Triclinic AgTlSnClF5 from first principles

This crystal was built from AgTlSnF6 (P312) by replacing 16.7% of the F by Cl in an ordered pattern.

r2SCAN: meta-GGA DFT (our DFT code), gave the structure
HSE06: hybrid DFT (our DFT code), at the r2SCAN geometry
PBEsol: plane-wave DFT (our DFT code), relaxed for itself

Computing times, on virtual CPUs of a shared AMD EPYC server
Method | k-points | One run
r2SCAN (our DFT code) | 5×5×5 | 2 min on 1 CPU
PBEsol (our DFT code) | 5×5×5 | 78 s on 1 CPU
LAK (VASP) | 5×5×5 | not given
HSE06 (our DFT code) | 3×3×3 | 65 s on 1 CPU
One run is the wall time to compute the 9-atom cell from scratch, at fixed geometry with those k-points, plus any analysis of its bands, orbitals and charges, which differs between methods.

Spin-orbit coupling is left out of the properties listed below, though the crystal holds Tl.

The crystal is triclinic (P1). Its primitive cell in POSCAR format:
AgTlSnClF5
1.0
6.0581 0.3507 -0.4853
-2.7267 5.0544 0.0421
-0.4488 -0.2199 5.7771
Cl F Ag Sn Tl
1 5 1 1 1
Direct
0.4262 0.087 0.7581
0.9748 0.3226 0.6734
0.7463 0.6611 0.6568
0.9048 0.535 0.2633
0.6037 0.0161 0.3016
0.3965 0.3726 0.2912
0.3205 0.6655 0.529
0.6826 0.34 0.4808
0.9445 0.0002 0.0459

Property | r2SCAN | HSE06 | PBEsol
Band gap (eV) | 3.29 | 4.58 | 2.56
Formation energy (eV/atom) | −2.061 | n/a | −1.834
Volume per atom (Å³) | 20.12 | n/a | 20.51
Mean static permittivity | 7.9 | n/a | 8.6
Bulk modulus (GPa) | n/a | n/a | 15
Harmonic-mean electron mass (m_e) | 0.784 | n/a | 0.793

In r2SCAN the gap is nearly direct; the valence edge is mainly Ag d. TASK in the program GPAW has no result, as it didn't converge within the allowed steps.

At 0 K, r2SCAN finds no imaginary vibration at the zone centre. Its r2SCAN energy of mixing from AgTlSnF6 and AgTlSnCl6 in the P312 structure is −13 meV/atom.